Computed properties of Ti3MoWAl (I4/mmm)

Ti3MoWAl was built from Ti3Mo2Al (P4/mmm) by replacing 50% of the Mo by W in an ordered pattern.

How was it computed?
We optimised the atoms and lattice with plane-wave r2SCAN in our DFT code, keeping the symmetry. For comparison we relaxed it with the hybrid HSE06 (our DFT code) and PBEsol (our DFT code).

Computing times, on virtual CPUs of a shared AMD EPYC server
Method | k-points | One run
r2SCAN (our DFT code) | 7×7×7 | 85 s on 1 CPU
r2SCAN (VASP) | 7×7×7 | not given
PBEsol (our DFT code) | 7×7×7 | 44 s on 1 CPU
r2SCAN+SOC (our DFT code) | 7×7×7 | 93 s on 2 CPUs
HSE06 (our DFT code) | 7×7×7 | 62 s on 12 CPUs
HSEsol (our DFT code) | 7×7×7 | 73 s on 12 CPUs
One run is the wall time to compute the 12-atom cell from scratch, at fixed geometry with those k-points, plus any analysis of its bands, orbitals and charges, which differs between methods.

HSE06 tends to make a metal's bands too wide and its moments too large, so a GGA is often nearer to measurement. The density of states is a broadened average over interpolated bands, and can be 20% or more from the value at the Fermi level itself.

Where are the atoms?
The crystal is tetragonal (I4/mmm). Its primitive cell in POSCAR format:
Ti3MoWAl
1.0
-3.2281 3.2281 0
-3.2281 -3.2281 0
3.2281 0 9.2392
Al Ti W Mo
2 6 2 2
Direct
0.25 0.75 0.5
0.75 0.25 0.5
0 0 0
0.5 0.5 0
0.1612 0.1612 0.3224
0.6612 0.6612 0.3224
0.3388 0.3388 0.6776
0.8388 0.8388 0.6776
0.0864 0.5864 0.1727
0.4136 0.9136 0.8273
0.5862 0.0862 0.1723
0.9138 0.4138 0.8277

What does the calculation predict?
Property | Method and value
Formation energy (eV/atom) | r2SCAN gives −0.198, HSE06 gives −0.179, PBEsol gives −0.198
Volume per atom (Å³) | r2SCAN gives 16.05, HSE06 gives 15.99, PBEsol gives 15.67
Bulk modulus (GPa) | HSE06 gives 162, PBEsol gives 159
Density of states within 0.4 eV of E_F (states/eV per atom) | r2SCAN gives 0.96, HSE06 gives 0.72, PBEsol gives 1.00
Shear modulus (GPa) | PBEsol gives 58

It has no band gap in r2SCAN. It has none in HSE06 or HSEsol either. The machine-learned potential PET-OMat-S disagrees on the shear modulus, giving 30 GPa.

What is known of its stability?
At 0 K, r2SCAN finds no imaginary vibration at the zone centre.